Tetragonal NaBiF4 from first principles

NaBiF4 was modelled from AgBiF4 (I41/amd) by replacing Ag by Na.

Method
We optimised the atoms and lattice with plane-wave r2SCAN, keeping the symmetry. For comparison we relaxed it with the hybrid HSE06 and PBEsol.

Computing times, on virtual CPUs of a shared AMD EPYC server
Method | k-points | One run
r2SCAN | 6×6×6 | 48 s on 1 CPU
PBEsol | 6×6×6 | 29 s on 1 CPU
HSE06 | 3×3×3 | 50 s on 1 CPU
HSE12s | 3×3×3 | 42 s on 1 CPU
One run is the wall time to compute the 12-atom cell from scratch, at fixed geometry with those k-points, plus any analysis of its bands, orbitals and charges, which differs between methods. Semilocal runs correct the energies, forces and stresses of HSE06 and HSE12s for a coarse k-mesh, and a single run's time leaves them out.

Spin-orbit coupling is left out of the properties listed below, though the crystal holds Bi. The HSE06 k-mesh is coarse, which can put its gap about 0.05 eV off.

Structure
The crystal is tetragonal (I41/amd). Its primitive cell in extended XYZ format, in Å:
12
Lattice="-2.773 -2.773 5.5392 2.773 2.773 5.5392 -2.773 2.773 -5.5392" pbc="T T T"
F 1.386 1.442 6.924
F -1.386 1.331 1.385
F -1.442 -1.386 4.154
F -1.331 1.386 -1.385
F -4.159 1.331 1.385
F -1.386 1.442 6.924
F -1.331 4.159 -1.385
F -1.442 1.386 4.154
Na 0 2.773 2.77
Na 0 0 5.539
Bi 0 0 0
Bi -2.773 0 2.77

Properties
Band gap (eV): r2SCAN gives 5.20, HSE06 gives 6.06, PBEsol gives 4.62
Formation energy (eV/atom): r2SCAN gives −2.748, HSE06 gives −2.605, PBEsol gives −2.566
Volume per atom (Å³): r2SCAN gives 14.20, HSE06 gives 14.44, PBEsol gives 14.28
Mean static permittivity: r2SCAN gives 24.5, PBEsol gives 21.0
Bulk modulus (GPa): HSE06 gives 63, PBEsol gives 62

In r2SCAN the gap is indirect; the valence edge is mainly F p and Bi s; the conduction edge is mainly Bi p.

Stability
At 0 K, r2SCAN finds no imaginary vibration at the zone centre, though PBEsol finds a vibration that is very soft or unstable.